Relaxed structures: GeSiCSn

In GeSiCSn, one Sn atom in 8 was replaced by Sb or Bi. All runs used one cell of 32 atoms, in which the atoms and the lattice relaxed.

Sb substituting for Sn in GeSiCSn (Pmc21), 1 in 8, relaxed in r2SCAN:
32
Lattice="0 6.517 5.9404 0 -6.5302 5.9546 7.5282 -0.0066 5.9475" pbc="T T T"
Si 1.899 -0.803 2.78
Sn 0 1.861 3.173
Ge 0 -1.965 3.57
C 1.871 0.774 3.841
Si 1.888 0.801 5.771
Si 5.637 0.807 5.765
Sn 0 -1.885 6.163
Sn 3.763 -1.88 6.164
Sn 0 4.659 6.172
Ge 0 -4.509 6.529
Ge 0 2.03 6.542
Ge 3.762 2.018 6.542
C 1.875 -0.793 6.804
C 5.64 -0.782 6.805
C 1.888 5.742 6.797
Si 1.88 -0.847 8.727
Si 5.629 -0.81 8.728
Sn 3.751 -4.661 9.143
Sn 3.777 1.863 9.136
Sb 0 1.862 9.169
Ge 0 -2.05 9.532
Ge 3.766 -2.027 9.524
Ge 3.763 4.496 9.517
C 5.641 -5.775 9.777
C 1.887 0.749 9.77
C 5.657 0.767 9.788
Si 1.891 0.8 11.713
Si 5.64 0.795 11.719
Sn 3.765 -1.886 12.112
Ge 3.766 2.011 12.489
C 5.653 -0.799 12.752
Si 5.648 -0.853 14.675

Sb substituting for Sn in GeSiCSn (Pmc21), 1 in 8, relaxed in PBEsol:
32
Lattice="0 6.5006 5.9245 0 -6.5123 5.9372 7.5142 -0.0059 5.9309" pbc="T T T"
Si 1.898 -0.8 2.767
Sn 0 1.843 3.172
Ge 0 -1.966 3.561
C 1.868 0.767 3.83
Si 1.885 0.798 5.75
Si 5.626 0.805 5.742
Sn 0 -1.869 6.156
Sn 3.756 -1.862 6.155
Sn 0 4.66 6.162
Ge 0 -4.489 6.509
Ge 0 2.033 6.517
Ge 3.755 2.021 6.521
C 1.872 -0.786 6.785
C 5.63 -0.775 6.784
C 1.885 5.731 6.778
Si 1.876 -0.841 8.699
Si 5.617 -0.806 8.698
Sn 3.745 -4.661 9.125
Sn 3.769 1.845 9.119
Sb 0 1.851 9.149
Ge 0 -2.052 9.503
Ge 3.757 -2.03 9.496
Ge 3.757 4.477 9.49
C 5.634 -5.76 9.749
C 1.88 0.747 9.742
C 5.647 0.761 9.761
Si 1.888 0.799 11.673
Si 5.63 0.792 11.68
Sn 3.759 -1.868 12.086
Ge 3.759 2.016 12.452
C 5.643 -0.792 12.716
Si 5.638 -0.846 14.63

Sb substituting for Sn in GeSiCSn (Pmc21), 1 in 8, relaxed in HSE06:
32
Lattice="0 6.4984 5.9314 0 -6.5101 5.944 7.5153 -0.0058 5.9377" pbc="T T T"
Si 1.897 -0.801 2.771
Sn 0 1.845 3.174
Ge 0 -1.964 3.569
C 1.869 0.774 3.831
Si 1.885 0.798 5.758
Si 5.629 0.805 5.751
Sn 0 -1.87 6.16
Sn 3.757 -1.864 6.159
Sn 0 4.656 6.166
Ge 0 -4.489 6.522
Ge 0 2.029 6.533
Ge 3.756 2.018 6.533
C 1.872 -0.793 6.79
C 5.631 -0.782 6.789
C 1.884 5.722 6.783
Si 1.875 -0.841 8.71
Si 5.619 -0.807 8.709
Sn 3.746 -4.656 9.132
Sn 3.769 1.848 9.126
Sb 0 1.849 9.157
Ge 0 -2.049 9.519
Ge 3.758 -2.025 9.511
Ge 3.757 4.479 9.505
C 1.877 0.755 9.749
C 5.639 -5.749 9.756
C 5.646 0.768 9.769
Si 1.887 0.8 11.689
Si 5.63 0.792 11.696
Sn 3.759 -1.87 12.096
Ge 3.76 2.012 12.471
C 5.643 -0.799 12.728
Si 5.64 -0.847 14.648

Bi substituting for Sn in GeSiCSn (Pmc21), 1 in 8, relaxed in r2SCAN:
32
Lattice="0 6.5236 5.9465 0 -6.5599 5.9858 7.5525 -0.0181 5.9661" pbc="T T T"
Si 1.907 -0.794 2.792
Sn 0 1.87 3.174
Ge 0 -1.909 3.584
C 1.878 0.786 3.848
Si 1.894 0.803 5.782
Si 5.618 0.781 5.78
Sn 0 -1.895 6.183
Sn 3.774 -1.898 6.178
Sn 0 4.674 6.168
Ge 0 -4.551 6.541
Ge 0 2.046 6.503
Ge 3.769 2.022 6.581
C 1.89 -0.796 6.826
C 5.65 -0.799 6.836
C 1.903 5.743 6.816
Si 1.918 -0.878 8.754
Si 5.646 -0.812 8.759
Sn 3.751 -4.701 9.186
Sn 3.801 1.841 9.166
Bi 0 1.863 9.207
Ge 3.758 4.463 9.54
Ge 0 -2.054 9.551
Ge 3.794 -2.079 9.559
C 2.035 0.662 9.833
C 5.674 0.768 9.814
C 5.517 -5.88 9.853
Si 1.934 0.763 11.746
Si 5.659 0.785 11.748
Sn 3.778 -1.916 12.144
Ge 3.784 2.004 12.547
C 5.663 -0.814 12.792
Si 5.634 -0.896 14.72

Bi substituting for Sn in GeSiCSn (Pmc21), 1 in 8, relaxed in PBEsol:
32
Lattice="0 6.5201 5.9232 0 -6.5622 5.9688 7.5238 -0.021 5.946" pbc="T T T"
Si 1.899 -0.786 2.779
Sn 0 1.858 3.171
Ge 0 -1.926 3.563
C 1.869 0.783 3.836
Si 1.884 0.797 5.757
Si 5.589 0.771 5.753
Sn 0 -1.889 6.166
Sn 3.761 -1.887 6.164
Sn 0 4.683 6.152
Ge 0 -4.548 6.515
Ge 0 2.056 6.485
Ge 3.753 2.032 6.558
C 1.883 -0.792 6.8
C 5.628 -0.795 6.814
C 1.896 5.746 6.791
Si 1.914 -0.878 8.715
Si 5.625 -0.807 8.725
Sn 3.788 1.827 9.144
Sn 3.736 -4.715 9.167
Bi 0 1.84 9.199
Ge 0 -2.067 9.514
Ge 3.782 -2.094 9.524
Ge 3.742 4.447 9.501
C 5.481 -5.899 9.825
C 2.043 0.642 9.802
C 5.655 0.762 9.782
Si 1.935 0.75 11.699
Si 5.64 0.776 11.703
Sn 3.763 -1.908 12.11
Ge 3.771 2.011 12.504
C 5.641 -0.813 12.746
Si 5.61 -0.899 14.661

Bi substituting for Sn in GeSiCSn (Pmc21), 1 in 8, relaxed in HSE06:
32
Lattice="0 6.4956 5.9419 0 -6.5255 5.9744 7.5439 -0.015 5.9581" pbc="T T T"
Si 1.909 -0.795 2.784
Sn 0 1.846 3.178
Ge 0 -1.899 3.591
C 1.876 0.783 3.839
Si 1.893 0.801 5.771
Si 5.619 0.788 5.772
Sn 0 -1.876 6.186
Sn 3.77 -1.874 6.174
Sn 0 4.667 6.167
Ge 0 -4.519 6.539
Ge 0 2.041 6.492
Ge 3.764 2.02 6.572
C 1.887 -0.796 6.814
C 5.645 -0.796 6.821
C 1.899 5.715 6.805
Si 1.91 -0.871 8.74
Si 5.635 -0.81 8.742
Sn 3.748 -4.686 9.173
Sn 3.796 1.825 9.157
Bi 0 1.855 9.188
Ge 0 -2.05 9.542
Ge 3.785 -2.067 9.548
Ge 3.758 4.443 9.532
C 5.537 -5.83 9.829
C 2.007 0.68 9.812
C 5.668 0.769 9.797
Si 1.925 0.773 11.73
Si 5.65 0.786 11.729
Sn 3.774 -1.889 12.132
Ge 3.78 2.005 12.53
C 5.657 -0.811 12.773
Si 5.634 -0.886 14.699
